Relaxed structures: AgAl7

In AgAl7, every Ag atom was replaced by Cu, Ru or Rh. Each began in the structure of AgAl7, and the atoms and the lattice relaxed within its symmetry.

AgAl7 (P4/mmm), relaxed in AM05 (VASP):
{"group": "P4/mmm", "cell": {"a": 4.014, "c": 8.04}, "sites": [["Ag", "1a", 0, 0, 0], ["Al", "1b", 0, 0, 0.5], ["Al", "1c", 0.5, 0.5, 0], ["Al", "1d", 0.5, 0.5, 0.5], ["Al", "4i", 0, 0.5, 0.2494]]}

AgAl7 (P4/mmm), relaxed in r2SCAN+SOC (our DFT code):
{"group": "P4/mmm", "cell": {"a": 4.01, "c": 8.041}, "sites": [["Ag", "1a", 0, 0, 0], ["Al", "1b", 0, 0, 0.5], ["Al", "1c", 0.5, 0.5, 0], ["Al", "1d", 0.5, 0.5, 0.5], ["Al", "4i", 0, 0.5, 0.2506]]}

AgAl7 (P4/mmm), relaxed in r2SCAN-L (VASP):
{"group": "P4/mmm", "cell": {"a": 4.001, "c": 8.026}, "sites": [["Ag", "1a", 0, 0, 0], ["Al", "1b", 0, 0, 0.5], ["Al", "1c", 0.5, 0.5, 0], ["Al", "1d", 0.5, 0.5, 0.5], ["Al", "4i", 0, 0.5, 0.2519]]}

CuAl7 (P4/mmm), relaxed in AM05 (VASP):
{"group": "P4/mmm", "cell": {"a": 3.951, "c": 7.875}, "sites": [["Al", "1b", 0, 0, 0.5], ["Al", "1c", 0.5, 0.5, 0], ["Al", "1d", 0.5, 0.5, 0.5], ["Al", "4i", 0, 0.5, 0.2408], ["Cu", "1a", 0, 0, 0]]}

CuAl7 (P4/mmm), relaxed in r2SCAN+SOC (our DFT code):
{"group": "P4/mmm", "cell": {"a": 3.944, "c": 7.857}, "sites": [["Al", "1b", 0, 0, 0.5], ["Al", "1c", 0.5, 0.5, 0], ["Al", "1d", 0.5, 0.5, 0.5], ["Al", "4i", 0, 0.5, 0.2413], ["Cu", "1a", 0, 0, 0]]}

CuAl7 (P4/mmm), relaxed in r2SCAN-L (VASP):
{"group": "P4/mmm", "cell": {"a": 3.93, "c": 7.831}, "sites": [["Al", "1b", 0, 0, 0.5], ["Al", "1c", 0.5, 0.5, 0], ["Al", "1d", 0.5, 0.5, 0.5], ["Al", "4i", 0, 0.5, 0.2425], ["Cu", "1a", 0, 0, 0]]}

CuAl7 (P4/mmm), relaxed in HSE06 (our DFT code):
{"group": "P4/mmm", "cell": {"a": 3.981, "c": 7.902}, "sites": [["Al", "1b", 0, 0, 0.5], ["Al", "1c", 0.5, 0.5, 0], ["Al", "1d", 0.5, 0.5, 0.5], ["Al", "4i", 0, 0.5, 0.2428], ["Cu", "1a", 0, 0, 0]]}

RuAl7 (P4/mmm), relaxed in AM05 (VASP):
{"group": "P4/mmm", "cell": {"a": 3.902, "c": 7.931}, "sites": [["Al", "1b", 0, 0, 0.5], ["Al", "1c", 0.5, 0.5, 0], ["Al", "1d", 0.5, 0.5, 0.5], ["Al", "4i", 0, 0.5, 0.2351], ["Ru", "1a", 0, 0, 0]]}

RuAl7 (P4/mmm), relaxed in r2SCAN+SOC (our DFT code):
{"group": "P4/mmm", "cell": {"a": 3.899, "c": 7.928}, "sites": [["Al", "1b", 0, 0, 0.5], ["Al", "1c", 0.5, 0.5, 0], ["Al", "1d", 0.5, 0.5, 0.5], ["Al", "4i", 0, 0.5, 0.2359], ["Ru", "1a", 0, 0, 0]]}

RuAl7 (P4/mmm), relaxed in r2SCAN-L (VASP):
{"group": "P4/mmm", "cell": {"a": 3.885, "c": 7.904}, "sites": [["Al", "1b", 0, 0, 0.5], ["Al", "1c", 0.5, 0.5, 0], ["Al", "1d", 0.5, 0.5, 0.5], ["Al", "4i", 0, 0.5, 0.2378], ["Ru", "1a", 0, 0, 0]]}

RuAl7 (P4/mmm), relaxed in HSE06 (our DFT code):
{"group": "P4/mmm", "cell": {"a": 3.912, "c": 7.935}, "sites": [["Al", "1b", 0, 0, 0.5], ["Al", "1c", 0.5, 0.5, 0], ["Al", "1d", 0.5, 0.5, 0.5], ["Al", "4i", 0, 0.5, 0.2332], ["Ru", "1a", 0, 0, 0]]}

RhAl7 (P4/mmm), relaxed in AM05 (VASP):
{"group": "P4/mmm", "cell": {"a": 3.929, "c": 7.865}, "sites": [["Al", "1b", 0, 0, 0.5], ["Al", "1c", 0.5, 0.5, 0], ["Al", "1d", 0.5, 0.5, 0.5], ["Al", "4i", 0, 0.5, 0.237], ["Rh", "1a", 0, 0, 0]]}

RhAl7 (P4/mmm), relaxed in r2SCAN+SOC (our DFT code):
{"group": "P4/mmm", "cell": {"a": 3.923, "c": 7.873}, "sites": [["Al", "1b", 0, 0, 0.5], ["Al", "1c", 0.5, 0.5, 0], ["Al", "1d", 0.5, 0.5, 0.5], ["Al", "4i", 0, 0.5, 0.2379], ["Rh", "1a", 0, 0, 0]]}

RhAl7 (P4/mmm), relaxed in r2SCAN-L (VASP):
{"group": "P4/mmm", "cell": {"a": 3.911, "c": 7.854}, "sites": [["Al", "1b", 0, 0, 0.5], ["Al", "1c", 0.5, 0.5, 0], ["Al", "1d", 0.5, 0.5, 0.5], ["Al", "4i", 0, 0.5, 0.2394], ["Rh", "1a", 0, 0, 0]]}

CuAl7 (P4/mmm), held on the lattice of AgAl7, relaxed in AM05 (VASP):
{"group": "P4/mmm", "cell": {"a": 4.014, "c": 8.039}, "sites": [["Al", "1b", 0, 0, 0.5], ["Al", "1c", 0.5, 0.5, 0], ["Al", "1d", 0.5, 0.5, 0.5], ["Al", "4i", 0, 0.5, 0.2403], ["Cu", "1a", 0, 0, 0]]}

CuAl7 (P4/mmm), held on the lattice of AgAl7, relaxed in r2SCAN+SOC (our DFT code):
{"group": "P4/mmm", "cell": {"a": 4.01, "c": 8.04}, "sites": [["Al", "1b", 0, 0, 0.5], ["Al", "1c", 0.5, 0.5, 0], ["Al", "1d", 0.5, 0.5, 0.5], ["Al", "4i", 0, 0.5, 0.2409], ["Cu", "1a", 0, 0, 0]]}

CuAl7 (P4/mmm), held on the lattice of AgAl7, relaxed in r2SCAN-L (VASP):
{"group": "P4/mmm", "cell": {"a": 4.001, "c": 8.026}, "sites": [["Al", "1b", 0, 0, 0.5], ["Al", "1c", 0.5, 0.5, 0], ["Al", "1d", 0.5, 0.5, 0.5], ["Al", "4i", 0, 0.5, 0.242], ["Cu", "1a", 0, 0, 0]]}

CuAl7 (P4/mmm), held on the lattice of AgAl7, relaxed in HSE06 (our DFT code):
{"group": "P4/mmm", "cell": {"a": 4.039, "c": 8.101}, "sites": [["Al", "1b", 0, 0, 0.5], ["Al", "1c", 0.5, 0.5, 0], ["Al", "1d", 0.5, 0.5, 0.5], ["Al", "4i", 0, 0.5, 0.2428], ["Cu", "1a", 0, 0, 0]]}
